Relaxed structures: Fe3Pt4Ni5

The amount of Zn in Fe3Pt4Ni5 was varied, by putting it in place of one Pt atom (site 1 of 2) in cells of 24 and 12 atoms. In each cell the atoms and the lattice relaxed.

Fe3Pt4Ni5 (Pmmm), spin-polarized, relaxed in r2SCAN (VASP):
{"group": "Pmmm", "cell": {"a": 3.646, "b": 3.734, "c": 11.191}, "sites": [["Fe", "1c", 0, 0, 0.5], ["Fe", "2q", 0, 0, 0.1616], ["Ni", "1b", 0.5, 0, 0], ["Ni", "1e", 0, 0.5, 0], ["Ni", "1h", 0.5, 0.5, 0.5], ["Ni", "2r", 0, 0.5, 0.3382], ["Pt", "2s", 0.5, 0, 0.3391], ["Pt", "2t", 0.5, 0.5, 0.162]]}

Fe3Pt4Ni5 (Pmmm), spin-polarized, relaxed in PBEsol (VASP):
{"group": "Pmmm", "cell": {"a": 3.627, "b": 3.697, "c": 11.055}, "sites": [["Fe", "1c", 0, 0, 0.5], ["Fe", "2q", 0, 0, 0.1612], ["Ni", "1b", 0.5, 0, 0], ["Ni", "1e", 0, 0.5, 0], ["Ni", "1h", 0.5, 0.5, 0.5], ["Ni", "2r", 0, 0.5, 0.3374], ["Pt", "2s", 0.5, 0, 0.3388], ["Pt", "2t", 0.5, 0.5, 0.1619]]}

Zn substituting for Pt (site 1 of 2) in Fe3Pt4Ni5 (Pmmm), 12.5% Zn, spin-polarized, relaxed in r2SCAN (VASP):
24
Lattice="-3.6917 3.662 0 3.6917 3.662 0 0 3.662 -11.1759" pbc="T T T"
Fe 0 3.663 -9.371
Pt -1.844 5.493 -9.371
Pt 1.844 5.493 -9.371
Fe 0 7.323 -9.371
Pt 0 5.493 -7.369
Ni -1.846 7.324 -7.38
Ni 1.846 7.324 -7.38
Pt 0 9.155 -7.383
Fe 0 3.662 -5.588
Ni -1.819 5.493 -5.565
Ni 1.819 5.493 -5.565
Fe 0 7.324 -5.588
Pt 0 1.831 -3.796
Ni -1.846 3.662 -3.786
Ni 1.846 3.662 -3.786
Zn 0 5.493 -3.757
Fe 0 3.631 -1.799
Pt -1.8 5.493 -1.843
Pt 1.8 5.493 -1.843
Fe 0 7.354 -1.799
Ni 0 1.831 -0.011
Ni -1.846 3.662 -0.015
Ni 1.846 3.662 -0.015
Ni 0 5.493 -0.009

Zn substituting for Pt (site 1 of 2) in Fe3Pt4Ni5 (Pmmm), 12.5% Zn, spin-polarized, relaxed in PBEsol (VASP):
24
Lattice="-3.6711 3.6407 0 3.6711 3.6407 0 0 3.6407 -11.0137" pbc="T T T"
Fe 0 3.641 -9.236
Pt -1.834 5.461 -9.233
Pt 1.834 5.461 -9.233
Fe 0 7.281 -9.236
Pt 0 5.461 -7.269
Ni -1.836 7.281 -7.281
Ni 1.836 7.281 -7.281
Pt 0 9.102 -7.268
Fe 0 3.644 -5.503
Ni -1.807 5.461 -5.482
Ni 1.807 5.461 -5.482
Fe 0 7.278 -5.503
Pt 0 1.82 -3.736
Ni -1.836 3.641 -3.725
Ni 1.836 3.641 -3.725
Zn 0 5.461 -3.707
Fe 0 3.614 -1.774
Pt -1.794 5.461 -1.817
Pt 1.794 5.461 -1.817
Fe 0 7.308 -1.774
Ni 0 1.82 -0.018
Ni -1.836 3.641 -0.014
Ni 1.836 3.641 -0.014
Ni 0 5.461 -0.01

Zn substituting for Pt (site 1 of 2) in Fe3Pt4Ni5 (Pmmm), 25% Zn, spin-polarized, relaxed in r2SCAN (VASP):
12
Lattice="0 -3.6927 0 -3.6414 0 0 0 0 -11.1461" pbc="T T T"
Pt -1.821 -1.846 -9.35
Fe 0 0 -9.343
Ni -1.821 0 -7.353
Pt 0 -1.846 -7.342
Fe 0 0 -5.559
Ni -1.821 -1.846 -5.536
Zn 0 -1.846 -3.757
Ni -1.821 0 -3.774
Pt -1.821 -1.846 -1.861
Fe 0 0 -1.808
Ni 0 -1.846 -0.022
Ni -1.821 0 -0.025

Zn substituting for Pt (site 1 of 2) in Fe3Pt4Ni5 (Pmmm), 25% Zn, spin-polarized, relaxed in PBEsol (VASP):
12
Lattice="0 -3.6553 0 -3.6311 0 0 0 0 -10.9846" pbc="T T T"
Pt -1.816 -1.828 -9.212
Fe 0 0 -9.212
Pt 0 -1.828 -7.231
Ni -1.816 0 -7.245
Fe 0 0 -5.47
Ni -1.816 -1.828 -5.448
Zn 0 -1.828 -3.703
Ni -1.816 0 -3.721
Pt -1.816 -1.828 -1.837
Fe 0 0 -1.787
Ni 0 -1.828 -0.031
Ni -1.816 0 -0.027
